Crystal record: SrCaMg4Ag2 (Pmm2)

SrCaMg4Ag2 was built from SrCaAg6 (Pmm2) by replacing 66.7% of the Ag by Mg in an ordered pattern.

The geometry is from r2SCAN (VASP, 450 eV cutoff) under symmetry constraints. Single-point runs followed with the hybrid HSE06 (VASP). Values from PBEsol (VASP) and the machine-learned potential PET-OMat-S follow a separate relaxation.

Computing times, on virtual CPUs of a shared Intel Xeon server
Method | k-points | One run
r2SCAN (VASP) | 8×6×7 | not given
r2SCAN (GPAW) | 8×6×7 | 4.7 min on 8 CPUs
PBEsol (VASP) | 8×6×7 | not given
MS1 (VASP) | 8×6×7 | not given
LAK (VASP) | 8×6×7 | not given
HSE06 (VASP) | 6×6×6 | not given
PET-OMat-S | n/a | under 1 s on 1 CPU
One run is the wall time to compute the 8-atom cell from scratch, at fixed geometry with those k-points, plus any analysis of its bands, orbitals and charges, which differs between methods. HSE06 (VASP) takes its exact exchange from every second k-point along each axis.

The cell's proportions changed by 24% as it relaxed. HSE06 tends to make a metal's bands too wide and its moments too large, so a GGA is often nearer to measurement. The density of states is a broadened average over interpolated bands, and can be 20% or more from the value at the Fermi level itself.

The crystal is orthorhombic (Pmm2). Its primitive cell in POSCAR format:
SrCaMg4Ag2
1.0
4.8366 0 0
0 6.1972 0
0 0 6.9561
Ca Sr Ag Mg
1 1 2 4
Direct
0.5 0.5 0.2288
0 0 0.0645
0 0.5 0.8669
0.5 0 0.4314
0 0.2457 0.5197
0 0.7543 0.5197
0.5 0.2613 0.7672
0.5 0.7387 0.7672

At 0 K, PET-OMat-S finds no imaginary vibration in a supercell of 64 atoms.

Method | Formation energy (eV/atom) | Volume per atom (Å³) | Bulk modulus (GPa) | Density of states within 0.4 eV of E_F (states/eV per atom)
r2SCAN | −0.150 | 26.06 | n/a | 0.57
HSE06 | n/a | n/a | n/a | 0.52
PBEsol | −0.161 | 25.39 | n/a | 0.61
PET-OMat-S | −0.179 | 26.42 | 34 | n/a

It has no band gap in r2SCAN. It has none in HSE06 either.